Triclinic ScAsS4 from first principles

This crystal was built from ScPS4 (P-1) by replacing P by As.

The DFT code relaxed the cell in r2SCAN+D3(BJ), with the DFT code's soft PAW datasets, plane waves to 500 eV, Gaussian smearing of 0.02 eV. A copy was also relaxed with the hybrid HSE06+D3(BJ) and rVV10.

Computing times, on virtual CPUs of a shared Intel Xeon server
Method | k-points | One run
r2SCAN+D3(BJ) | 4×4×4 | 4.3 min on 2 CPUs
rVV10 | 4×4×4 | 2.2 min on 1 CPU
r2SCAN+D3(BJ)-ATM | 4×4×4 | 71 s on 2 CPUs
HSE06+D3(BJ) | 3×3×3 | 2.5 min on 2 CPUs
One run is the wall time to compute the 12-atom cell from scratch, at fixed geometry with those k-points, plus any analysis of its bands, orbitals and charges, which differs between methods. Semilocal runs correct the energies, forces and stresses of HSE06+D3(BJ) for a coarse k-mesh, and a single run's time leaves them out.

The formation energy's elemental references include the S8 molecule. HSE06+D3(BJ): In tests on layered crystals, this functional made a layer's own lattice about 1% too small, and put the layers about 3% too close. The HSE06+D3(BJ) k-mesh is coarse, which can put its gap about 0.05 eV off.

The crystal is triclinic (P-1). Its primitive cell in POSCAR format:
ScAsS4
1.0
6.3802 0.1076 -0.0457
1.1309 6.4622 0.1122
0.157 0.5339 6.6187
As S Sc
2 8 2
Direct
0.3158 0.7698 0.8045
0.6842 0.2302 0.1955
0.0657 0.0471 0.744
0.9343 0.9529 0.256
0.1131 0.5404 0.7874
0.8869 0.4596 0.2126
0.4193 0.7865 0.113
0.5807 0.2135 0.887
0.4015 0.2637 0.3747
0.5985 0.7363 0.6253
0.2028 0.1911 0.0665
0.7972 0.8089 0.9335

At 0 K, r2SCAN+D3(BJ) finds no imaginary vibration at the zone centre.

Property | r2SCAN+D3(BJ) | HSE06+D3(BJ) | rVV10
Band gap (eV) | 1.47 | 2.07 | 0.90
Formation energy (eV/atom) | −0.982 | −1.012 | −0.867
Volume per atom (Å³) | 22.64 | 21.46 | 23.04
Bulk modulus (GPa) | n/a | n/a | 25
Harmonic-mean electron mass (m_e) | 1.004 | n/a | 0.833
Shear modulus (GPa) | n/a | n/a | 15

In r2SCAN+D3(BJ) the gap is nearly direct; the valence edge is mainly S p; the conduction edge is mainly S p, Sc d and As s.